Relaxed structures: Nb3Ir

In Nb3Ir, one Ir atom in 8 was replaced by Fe, Ni or Cu. All runs used one cell of 32 atoms, in which the atoms and the lattice relaxed.

Fe substituting for Ir in Nb3Ir (Pm-3n), 1 in 8, relaxed in r2SCAN:
{"group": "Im-3", "cell": {"a": 10.278}, "sites": [["Fe", "2a", 0, 0, 0], ["Ir", "6b", 0, 0, 0.5], ["Ir", "8c", 0.25, 0.25, 0.25], ["Nb", "24g", 0, 0.1246, 0.247], ["Nb", "24g", 0, 0.3751, 0.2504]]}

Fe substituting for Ir in Nb3Ir (Pm-3n), 1 in 8, relaxed in PBEsol:
{"group": "Im-3", "cell": {"a": 10.204}, "sites": [["Fe", "2a", 0, 0, 0], ["Ir", "6b", 0, 0, 0.5], ["Ir", "8c", 0.25, 0.25, 0.25], ["Nb", "24g", 0, 0.1245, 0.2472], ["Nb", "24g", 0, 0.3751, 0.2504]]}

Fe substituting for Ir in Nb3Ir (Pm-3n), 1 in 8, relaxed in r2SCAN+rVV10:
{"group": "Im-3", "cell": {"a": 10.252}, "sites": [["Fe", "2a", 0, 0, 0], ["Ir", "6b", 0, 0, 0.5], ["Ir", "8c", 0.25, 0.25, 0.25], ["Nb", "24g", 0, 0.1246, 0.247], ["Nb", "24g", 0, 0.3751, 0.2504]]}

Fe substituting for Ir in Nb3Ir (Pm-3n), 1 in 8, relaxed in HSE06:
{"group": "Im-3", "cell": {"a": 10.234}, "sites": [["Fe", "2a", 0, 0, 0], ["Ir", "6b", 0, 0, 0.5], ["Ir", "8c", 0.25, 0.25, 0.25], ["Nb", "24g", 0, 0.1248, 0.2466], ["Nb", "24g", 0, 0.3752, 0.2503]]}

Ni substituting for Ir in Nb3Ir (Pm-3n), 1 in 8, relaxed in r2SCAN:
{"group": "Im-3", "cell": {"a": 10.282}, "sites": [["Ir", "6b", 0, 0, 0.5], ["Ir", "8c", 0.25, 0.25, 0.25], ["Nb", "24g", 0, 0.1249, 0.249], ["Nb", "24g", 0, 0.3751, 0.2504], ["Ni", "2a", 0, 0, 0]]}

Ni substituting for Ir in Nb3Ir (Pm-3n), 1 in 8, relaxed in PBEsol:
{"group": "Im-3", "cell": {"a": 10.207}, "sites": [["Ir", "6b", 0, 0, 0.5], ["Ir", "8c", 0.25, 0.25, 0.25], ["Nb", "24g", 0, 0.1249, 0.2489], ["Nb", "24g", 0, 0.3751, 0.2505], ["Ni", "2a", 0, 0, 0]]}

Ni substituting for Ir in Nb3Ir (Pm-3n), 1 in 8, relaxed in r2SCAN+rVV10:
{"group": "Im-3", "cell": {"a": 10.255}, "sites": [["Ir", "6b", 0, 0, 0.5], ["Ir", "8c", 0.25, 0.25, 0.25], ["Nb", "24g", 0, 0.1249, 0.2489], ["Nb", "24g", 0, 0.3751, 0.2505], ["Ni", "2a", 0, 0, 0]]}

Ni substituting for Ir in Nb3Ir (Pm-3n), 1 in 8, relaxed in HSE06:
{"group": "Im-3", "cell": {"a": 10.24}, "sites": [["Ir", "6b", 0, 0, 0.5], ["Ir", "8c", 0.25, 0.25, 0.25], ["Nb", "24g", 0, 0.1249, 0.2497], ["Nb", "24g", 0, 0.375, 0.2504], ["Ni", "2a", 0, 0, 0]]}

Cu substituting for Ir in Nb3Ir (Pm-3n), 1 in 8, relaxed in r2SCAN:
{"group": "Im-3", "cell": {"a": 10.289}, "sites": [["Cu", "2a", 0, 0, 0], ["Ir", "6b", 0, 0, 0.5], ["Ir", "8c", 0.25, 0.25, 0.25], ["Nb", "24g", 0, 0.1255, 0.2497], ["Nb", "24g", 0, 0.3753, 0.2509]]}

Cu substituting for Ir in Nb3Ir (Pm-3n), 1 in 8, relaxed in PBEsol:
{"group": "Im-3", "cell": {"a": 10.213}, "sites": [["Cu", "2a", 0, 0, 0], ["Ir", "6b", 0, 0, 0.5], ["Ir", "8c", 0.25, 0.25, 0.25], ["Nb", "24g", 0, 0.1254, 0.2497], ["Nb", "24g", 0, 0.3752, 0.2509]]}

Cu substituting for Ir in Nb3Ir (Pm-3n), 1 in 8, relaxed in r2SCAN+rVV10:
{"group": "Im-3", "cell": {"a": 10.262}, "sites": [["Cu", "2a", 0, 0, 0], ["Ir", "6b", 0, 0, 0.5], ["Ir", "8c", 0.25, 0.25, 0.25], ["Nb", "24g", 0, 0.1254, 0.2497], ["Nb", "24g", 0, 0.3752, 0.2509]]}

Cu substituting for Ir in Nb3Ir (Pm-3n), 1 in 8, relaxed in HSE06:
{"group": "Im-3", "cell": {"a": 10.249}, "sites": [["Cu", "2a", 0, 0, 0], ["Ir", "6b", 0, 0, 0.5], ["Ir", "8c", 0.25, 0.25, 0.25], ["Nb", "24g", 0, 0.1255, 0.2506], ["Nb", "24g", 0, 0.3752, 0.251]]}
